Relaxed structures: C4HClN2S2

Hydrostatic pressure was applied to C4HClN2S2. The atoms and the lattice relaxed at each pressure.

C4HClN2S2 (P21/c), relaxed in r2SCAN+D3(BJ) (our DFT code):
{"group": "P2_1/c", "cell": {"a": 7.596, "b": 11.157, "c": 7.975, "beta": 106.97}, "sites": [["C", "4e", 0.2036, 0.005, 0.4393], ["C", "4e", 0.3019, 0.2023, 0.5416], ["C", "4e", 0.3267, 0.0807, 0.5558], ["C", "4e", 0.4226, 0.209, 0.149], ["Cl", "4e", 0.386, 0.7459, 0.6881], ["H", "4e", 0.4397, 0.0422, 0.6573], ["N", "4e", 0.0982, 0.5533, 0.8369], ["N", "4e", 0.3914, 0.0961, 0.1218], ["S", "4e", 0.119, 0.2317, 0.8855], ["S", "4e", 0.2126, 0.0585, 0.9615]]}

C4HClN2S2 (P21/c), relaxed in rVV10 (our DFT code):
{"group": "P2_1/c", "cell": {"a": 7.52, "b": 11.179, "c": 7.945, "beta": 106.75}, "sites": [["C", "4e", 0.2049, 0.0057, 0.4418], ["C", "4e", 0.3038, 0.2038, 0.5449], ["C", "4e", 0.3291, 0.0818, 0.5593], ["C", "4e", 0.4267, 0.2068, 0.1512], ["Cl", "4e", 0.3766, 0.7482, 0.6852], ["H", "4e", 0.4438, 0.043, 0.6616], ["N", "4e", 0.0985, 0.5526, 0.8374], ["N", "4e", 0.3961, 0.0932, 0.1236], ["S", "4e", 0.116, 0.2307, 0.8874], ["S", "4e", 0.213, 0.055, 0.9619]]}

C4HClN2S2 (P21/c), relaxed in vdW-DF2 (VASP):
{"group": "P2_1/c", "cell": {"a": 7.719, "b": 11.427, "c": 8.206, "beta": 108.14}, "sites": [["C", "4e", 0.2067, 0.0072, 0.4445], ["C", "4e", 0.3044, 0.2026, 0.5444], ["C", "4e", 0.329, 0.0834, 0.559], ["C", "4e", 0.4266, 0.2099, 0.151], ["Cl", "4e", 0.3786, 0.7449, 0.6851], ["H", "4e", 0.4418, 0.0458, 0.6593], ["N", "4e", 0.1028, 0.552, 0.8441], ["N", "4e", 0.3976, 0.0988, 0.1254], ["S", "4e", 0.1181, 0.2323, 0.888], ["S", "4e", 0.2168, 0.0586, 0.9659]]}

C4HClN2S2 (P21/c), relaxed in HSE06+D3(BJ) (our DFT code):
{"group": "P2_1/c", "cell": {"a": 7.638, "b": 11.196, "c": 8.036, "beta": 108.25}, "sites": [["C", "4e", 0.2029, 0.0059, 0.4393], ["C", "4e", 0.3022, 0.2023, 0.5411], ["C", "4e", 0.3267, 0.0821, 0.5569], ["C", "4e", 0.4243, 0.2092, 0.1502], ["Cl", "4e", 0.3844, 0.7458, 0.6857], ["H", "4e", 0.4399, 0.0436, 0.66], ["N", "4e", 0.0982, 0.5526, 0.8371], ["N", "4e", 0.3922, 0.0976, 0.1222], ["S", "4e", 0.1197, 0.2314, 0.8835], ["S", "4e", 0.2124, 0.0598, 0.9605]]}

C4HClN2S2 (P21/c), relaxed in LDA (CP2K):
{"group": "P2_1/c", "cell": {"a": 7.267, "b": 10.994, "c": 7.724, "beta": 107.1}, "sites": [["C", "4e", 0.1953, 0.0031, 0.4341], ["C", "4e", 0.3019, 0.1988, 0.549], ["C", "4e", 0.3235, 0.075, 0.5601], ["C", "4e", 0.426, 0.2136, 0.1637], ["Cl", "4e", 0.3787, 0.7385, 0.6656], ["H", "4e", 0.4389, 0.0318, 0.6676], ["N", "4e", 0.0827, 0.5509, 0.8206], ["N", "4e", 0.3955, 0.0984, 0.1362], ["S", "4e", 0.1168, 0.2325, 0.8846], ["S", "4e", 0.2138, 0.0585, 0.9668]]}

C4HClN2S2 (P21/c), at 0.5 GPa, relaxed in r2SCAN+D3(BJ) (our DFT code):
{"group": "P2_1/c", "cell": {"a": 7.482, "b": 10.955, "c": 7.826, "beta": 105.61}, "sites": [["C", "4e", 0.2049, 0.004, 0.4414], ["C", "4e", 0.3025, 0.2044, 0.5434], ["C", "4e", 0.3286, 0.0808, 0.5578], ["C", "4e", 0.4242, 0.2045, 0.1476], ["Cl", "4e", 0.3813, 0.7491, 0.192], ["H", "4e", 0.443, 0.0419, 0.6585], ["N", "4e", 0.0985, 0.5543, 0.8382], ["N", "4e", 0.392, 0.0898, 0.1186], ["S", "4e", 0.1167, 0.2298, 0.889], ["S", "4e", 0.2111, 0.053, 0.9595]]}

C4HClN2S2 (P21/c), at 0.5 GPa, relaxed in rVV10 (our DFT code):
{"group": "P2_1/c", "cell": {"a": 7.44, "b": 11.009, "c": 7.8, "beta": 105.53}, "sites": [["C", "4e", 0.2069, 0.0058, 0.4438], ["C", "4e", 0.3043, 0.2069, 0.5457], ["C", "4e", 0.3313, 0.0832, 0.5606], ["C", "4e", 0.4279, 0.2016, 0.1486], ["Cl", "4e", 0.3725, 0.7459, 0.1905], ["H", "4e", 0.4474, 0.0444, 0.6621], ["N", "4e", 0.1, 0.553, 0.8392], ["N", "4e", 0.3959, 0.0865, 0.1194], ["S", "4e", 0.1136, 0.2282, 0.8902], ["S", "4e", 0.2107, 0.0493, 0.9591]]}

C4HClN2S2 (P21/c), at 0.5 GPa, relaxed in vdW-DF2 (VASP):
{"group": "P2_1/c", "cell": {"a": 7.631, "b": 11.233, "c": 8.019, "beta": 106.66}, "sites": [["C", "4e", 0.2097, 0.0083, 0.4464], ["C", "4e", 0.3052, 0.2074, 0.5439], ["C", "4e", 0.3321, 0.0863, 0.5592], ["C", "4e", 0.428, 0.2026, 0.1462], ["Cl", "4e", 0.3737, 0.7466, 0.1934], ["H", "4e", 0.4468, 0.0492, 0.6583], ["N", "4e", 0.1054, 0.5518, 0.8463], ["N", "4e", 0.3971, 0.0899, 0.1186], ["S", "4e", 0.1154, 0.2286, 0.8902], ["S", "4e", 0.2136, 0.0512, 0.9613]]}

C4HClN2S2 (P21/c), at 0.5 GPa, relaxed in HSE06+D3(BJ) (our DFT code):
{"group": "P2_1/c", "cell": {"a": 7.513, "b": 11.011, "c": 7.863, "beta": 106.84}, "sites": [["C", "4e", 0.2046, 0.004, 0.4416], ["C", "4e", 0.3029, 0.2034, 0.5426], ["C", "4e", 0.3291, 0.0813, 0.5589], ["C", "4e", 0.4256, 0.2057, 0.1488], ["Cl", "4e", 0.3799, 0.75, 0.1889], ["H", "4e", 0.4436, 0.0427, 0.6615], ["N", "4e", 0.0989, 0.5547, 0.8385], ["N", "4e", 0.3921, 0.0926, 0.1192], ["S", "4e", 0.1176, 0.2308, 0.8859], ["S", "4e", 0.2101, 0.0558, 0.9582]]}

C4HClN2S2 (P21/c), at 0.5 GPa, relaxed in LDA (CP2K):
{"group": "P2_1/c", "cell": {"a": 7.197, "b": 10.826, "c": 7.586, "beta": 105.81}, "sites": [["C", "4e", 0.1984, 0.0026, 0.437], ["C", "4e", 0.303, 0.2016, 0.5492], ["C", "4e", 0.3265, 0.076, 0.5618], ["C", "4e", 0.4275, 0.2082, 0.1595], ["Cl", "4e", 0.3736, 0.7458, 0.6725], ["H", "4e", 0.4433, 0.0332, 0.6688], ["N", "4e", 0.0855, 0.552, 0.8236], ["N", "4e", 0.3952, 0.0915, 0.1293], ["S", "4e", 0.1147, 0.231, 0.8863], ["S", "4e", 0.2112, 0.0534, 0.9614]]}

C4HClN2S2 (P21/c), at 1 GPa, relaxed in r2SCAN+D3(BJ) (our DFT code):
{"group": "P2_1/c", "cell": {"a": 7.401, "b": 10.829, "c": 7.705, "beta": 104.67}, "sites": [["C", "4e", 0.2058, 0.0033, 0.4429], ["C", "4e", 0.3025, 0.2058, 0.545], ["C", "4e", 0.3299, 0.0809, 0.5593], ["C", "4e", 0.4251, 0.2017, 0.1472], ["Cl", "4e", 0.3779, 0.7458, 0.1941], ["H", "4e", 0.4454, 0.0419, 0.6594], ["N", "4e", 0.0989, 0.5553, 0.839], ["N", "4e", 0.3923, 0.0857, 0.1168], ["S", "4e", 0.1143, 0.2286, 0.892], ["S", "4e", 0.2097, 0.0495, 0.9584]]}

C4HClN2S2 (P21/c), at 1 GPa, relaxed in rVV10 (our DFT code):
{"group": "P2_1/c", "cell": {"a": 7.376, "b": 10.889, "c": 7.691, "beta": 104.61}, "sites": [["C", "4e", 0.2074, 0.0042, 0.4451], ["C", "4e", 0.3039, 0.2073, 0.5471], ["C", "4e", 0.3319, 0.0824, 0.5618], ["C", "4e", 0.4281, 0.1999, 0.1479], ["Cl", "4e", 0.3705, 0.7438, 0.1929], ["H", "4e", 0.449, 0.0435, 0.6626], ["N", "4e", 0.1, 0.5547, 0.8399], ["N", "4e", 0.3954, 0.0836, 0.1177], ["S", "4e", 0.1115, 0.2279, 0.8929], ["S", "4e", 0.2091, 0.0469, 0.9584]]}

C4HClN2S2 (P21/c), at 1 GPa, relaxed in vdW-DF2 (VASP):
{"group": "P2_1/c", "cell": {"a": 7.552, "b": 11.099, "c": 7.902, "beta": 105.67}, "sites": [["C", "4e", 0.2099, 0.0062, 0.4477], ["C", "4e", 0.3048, 0.2074, 0.5453], ["C", "4e", 0.3327, 0.085, 0.5605], ["C", "4e", 0.4282, 0.2012, 0.1457], ["Cl", "4e", 0.3717, 0.745, 0.1955], ["H", "4e", 0.4481, 0.0476, 0.6589], ["N", "4e", 0.1051, 0.554, 0.847], ["N", "4e", 0.3967, 0.0872, 0.1172], ["S", "4e", 0.1133, 0.2286, 0.8929], ["S", "4e", 0.2121, 0.0488, 0.9607]]}

C4HClN2S2 (P21/c), at 1 GPa, relaxed in HSE06+D3(BJ) (our DFT code):
{"group": "P2_1/c", "cell": {"a": 7.423, "b": 10.872, "c": 7.73, "beta": 105.76}, "sites": [["C", "4e", 0.2058, 0.0039, 0.4427], ["C", "4e", 0.3034, 0.2055, 0.5436], ["C", "4e", 0.3308, 0.082, 0.5599], ["C", "4e", 0.4269, 0.202, 0.1476], ["Cl", "4e", 0.3762, 0.7458, 0.1921], ["H", "4e", 0.4464, 0.0432, 0.662], ["N", "4e", 0.0993, 0.5548, 0.8389], ["N", "4e", 0.3925, 0.0876, 0.1166], ["S", "4e", 0.1156, 0.2289, 0.8883], ["S", "4e", 0.2088, 0.0514, 0.9564]]}

C4HClN2S2 (P21/c), at 1 GPa, relaxed in LDA (CP2K):
{"group": "P2_1/c", "cell": {"a": 7.146, "b": 10.708, "c": 7.479, "beta": 104.89}, "sites": [["C", "4e", 0.2001, 0.0017, 0.4389], ["C", "4e", 0.3033, 0.203, 0.5499], ["C", "4e", 0.3282, 0.0762, 0.5632], ["C", "4e", 0.4283, 0.2051, 0.1573], ["Cl", "4e", 0.3703, 0.7499, 0.6767], ["H", "4e", 0.4462, 0.0336, 0.6698], ["N", "4e", 0.087, 0.5531, 0.8252], ["N", "4e", 0.3947, 0.0873, 0.1255], ["S", "4e", 0.1128, 0.2303, 0.8881], ["S", "4e", 0.2092, 0.0503, 0.9586]]}

C4HClN2S2 (P21/c), at 1.5 GPa, relaxed in r2SCAN+D3(BJ) (our DFT code):
{"group": "P2_1/c", "cell": {"a": 7.341, "b": 10.718, "c": 7.605, "beta": 103.87}, "sites": [["C", "4e", 0.2068, 0.0034, 0.444], ["C", "4e", 0.3028, 0.2078, 0.546], ["C", "4e", 0.3312, 0.0817, 0.5602], ["C", "4e", 0.4261, 0.1983, 0.146], ["Cl", "4e", 0.3747, 0.742, 0.1973], ["H", "4e", 0.4478, 0.0426, 0.6598], ["N", "4e", 0.0994, 0.5553, 0.8396], ["N", "4e", 0.3923, 0.0814, 0.1146], ["S", "4e", 0.1124, 0.2269, 0.8944], ["S", "4e", 0.2083, 0.0457, 0.957]]}

C4HClN2S2 (P21/c), at 1.5 GPa, relaxed in rVV10 (our DFT code):
{"group": "P2_1/c", "cell": {"a": 7.329, "b": 10.792, "c": 7.587, "beta": 103.83}, "sites": [["C", "4e", 0.2087, 0.0041, 0.4466], ["C", "4e", 0.3038, 0.2092, 0.5478], ["C", "4e", 0.3333, 0.0833, 0.5627], ["C", "4e", 0.4285, 0.1967, 0.1462], ["Cl", "4e", 0.3678, 0.7399, 0.1968], ["H", "4e", 0.4516, 0.0447, 0.6627], ["N", "4e", 0.1013, 0.5555, 0.8414], ["N", "4e", 0.3948, 0.0796, 0.1147], ["S", "4e", 0.1091, 0.2267, 0.8954], ["S", "4e", 0.2071, 0.0438, 0.9562]]}

C4HClN2S2 (P21/c), at 1.5 GPa, relaxed in vdW-DF2 (VASP):
{"group": "P2_1/c", "cell": {"a": 7.496, "b": 10.991, "c": 7.793, "beta": 104.85}, "sites": [["C", "4e", 0.2106, 0.0055, 0.4487], ["C", "4e", 0.3044, 0.2086, 0.5462], ["C", "4e", 0.3335, 0.0852, 0.5612], ["C", "4e", 0.4283, 0.1988, 0.1447], ["Cl", "4e", 0.37, 0.7422, 0.1983], ["H", "4e", 0.45, 0.0478, 0.659], ["N", "4e", 0.1056, 0.555, 0.8477], ["N", "4e", 0.3961, 0.0838, 0.1152], ["S", "4e", 0.1111, 0.2276, 0.8953], ["S", "4e", 0.2103, 0.046, 0.9595]]}

C4HClN2S2 (P21/c), at 1.5 GPa, relaxed in HSE06+D3(BJ) (our DFT code):
{"group": "P2_1/c", "cell": {"a": 7.36, "b": 10.754, "c": 7.618, "beta": 104.87}, "sites": [["C", "4e", 0.2071, 0.0041, 0.4436], ["C", "4e", 0.3039, 0.2077, 0.5441], ["C", "4e", 0.3324, 0.083, 0.5606], ["C", "4e", 0.4279, 0.1983, 0.1457], ["Cl", "4e", 0.3728, 0.7415, 0.1961], ["H", "4e", 0.449, 0.0442, 0.6621], ["N", "4e", 0.1001, 0.5547, 0.8392], ["N", "4e", 0.3924, 0.0828, 0.1137], ["S", "4e", 0.1139, 0.2271, 0.8903], ["S", "4e", 0.2072, 0.0474, 0.9545]]}

C4HClN2S2 (P21/c), at 1.5 GPa, relaxed in LDA (CP2K):
{"group": "P2_1/c", "cell": {"a": 7.101, "b": 10.611, "c": 7.395, "beta": 104.16}, "sites": [["C", "4e", 0.2011, 0.0014, 0.4401], ["C", "4e", 0.3035, 0.2043, 0.5507], ["C", "4e", 0.3294, 0.0764, 0.5642], ["C", "4e", 0.429, 0.2025, 0.1559], ["Cl", "4e", 0.3677, 0.7469, 0.1797], ["H", "4e", 0.4482, 0.0339, 0.6704], ["N", "4e", 0.0877, 0.5534, 0.8258], ["N", "4e", 0.3947, 0.0839, 0.1231], ["S", "4e", 0.1113, 0.2293, 0.8899], ["S", "4e", 0.2081, 0.0475, 0.9569]]}
